Tetragonal Zr2ScFe2Cu from first principles

Zr2ScFe2Cu was modelled from Hf3Fe2Cu (P4/mmm) by replacing Hf by Sc, then replacing 66.7% of the Sc by Zr in an ordered pattern.

Method
The geometry is from r2SCAN (VASP, 500 eV cutoff) under symmetry constraints. Values from PBEsol (VASP) and the machine-learned potential SevenNet-0 follow a separate relaxation.

Computing times, on virtual CPUs of a shared Intel Xeon server
Method | k-points | One run
r2SCAN (VASP) | 8×8×8 | not given
r2SCAN (GPAW) | 8×8×8 | 49 min on 8 CPUs
PBEsol (VASP) | 8×8×8 | not given
v2-sregTM (VASP) | 8×8×8 | not given
SevenNet-0 | n/a | under 1 s on 1 CPU
One run is the wall time to compute the 12-atom cell from scratch, at fixed geometry with those k-points, plus any analysis of its bands, orbitals and charges, which differs between methods.

The properties listed below are for a state with no moment on Fe. The density of states is a broadened average over interpolated bands, and can be 20% or more from the value at the Fermi level itself. A review of the runs doubts the density of states, as the average over energy may be far from the value at the Fermi level itself, and can even change the other way.

Structure
The crystal is tetragonal (I4mm). Its primitive cell in fractional coordinates:
a, b, c = 4.437, 4.437, 10.284 Å; α, β, γ = 102.46°, 102.46°, 90°
Fe 0.083 0.583 0.1661
Fe 0.583 0.083 0.1661
Fe 0.4181 0.9181 0.8362
Fe 0.9181 0.4181 0.8362
Cu 0.251 0.751 0.5021
Cu 0.751 0.251 0.5021
Zr 0.9971 0.9971 0.9942
Zr 0.1599 0.1599 0.3197
Zr 0.6599 0.6599 0.3198
Zr 0.3414 0.3414 0.6828
Sc 0.4997 0.4997 0.9993
Sc 0.8377 0.8377 0.6755

Properties
Property | Method and value
Formation energy (eV/atom) | r2SCAN gives −0.045, PBEsol gives −0.206, SevenNet-0 gives −0.211
Volume per atom (Å³) | r2SCAN gives 16.07, PBEsol gives 15.60, SevenNet-0 gives 16.36
Bulk modulus (GPa) | SevenNet-0 gives 127
Density of states within 0.4 eV of E_F (states/eV per atom) | r2SCAN gives 0.60, PBEsol gives 0.74

It has no band gap in r2SCAN, and the states at the Fermi level are mainly Fe d and Zr d.

Stability
At 0 K, SevenNet-0 finds no imaginary vibration in a supercell of 48 atoms. Its r2SCAN energy of mixing from Sc3Fe2Cu and Zr3Fe2Cu in the P4/mmm structure is −21 meV/atom.